Relaxed structures: LaScTi2O6

In LaScTi2O6, a fraction x of the Ti atoms was replaced by Ru. Every composition used one cell of 10 atoms with 2 of these sites, and the atoms and the lattice relaxed.

LaScTi2O6 (R3), spin-polarized, relaxed in PBEsol (Quantum ESPRESSO):
{"group": "R3", "cell": {"a": 5.417, "c": 13.979}, "sites": [["La", "3a", 0, 0, 0.885], ["O", "9b", 0.0212, 0.3352, 0.7421], ["O", "9b", 0.0294, 0.5941, 0.9134], ["Sc", "3a", 0, 0, 0.6543], ["Ti", "3a", 0, 0, 0.1441], ["Ti", "3a", 0, 0, 0.3501]]}

LaScTiRuO6 (R3), relaxed in r2SCAN (VASP):
{"group": "R3", "cell": {"a": 5.328, "c": 14.998}, "sites": [["La", "3a", 0, 0, 0.8639], ["O", "9b", 0.0021, 0.3439, 0.0729], ["O", "9b", 0.0317, 0.6047, 0.9191], ["Ru", "3a", 0, 0, 0.1548], ["Sc", "3a", 0, 0, 0.6521], ["Ti", "3a", 0, 0, 0.3532]]}

LaScTiRuO6 (R3), relaxed in PBEsol (Quantum ESPRESSO):
{"group": "R3", "cell": {"a": 5.277, "c": 14.875}, "sites": [["La", "3a", 0, 0, 0.1366], ["O", "9b", 0.0038, 0.3346, 0.2599], ["O", "9b", 0.0983, 0.734, 0.415], ["Ru", "3a", 0, 0, 0.845], ["Sc", "3a", 0, 0, 0.3478], ["Ti", "3a", 0, 0, 0.6461]]}

LaScRu2O6 (R3), spin-polarized, relaxed in r2SCAN (VASP):
{"group": "R3", "cell": {"a": 5.375, "c": 14.686}, "sites": [["La", "3a", 0, 0, 0.8752], ["O", "9b", 0.0234, 0.3381, 0.7418], ["O", "9b", 0.0241, 0.5961, 0.9152], ["Ru", "3a", 0, 0, 0.1499], ["Ru", "3a", 0, 0, 0.345], ["Sc", "3a", 0, 0, 0.659]]}

LaScRu2O6 (R3), spin-polarized, relaxed in PBEsol (Quantum ESPRESSO):
{"group": "R3", "cell": {"a": 5.278, "c": 14.896}, "sites": [["La", "3a", 0, 0, 0.8697], ["O", "9b", 0.0195, 0.3397, 0.7425], ["O", "9b", 0.0244, 0.5921, 0.9157], ["Ru", "3a", 0, 0, 0.1513], ["Ru", "3a", 0, 0, 0.3444], ["Sc", "3a", 0, 0, 0.6598]]}
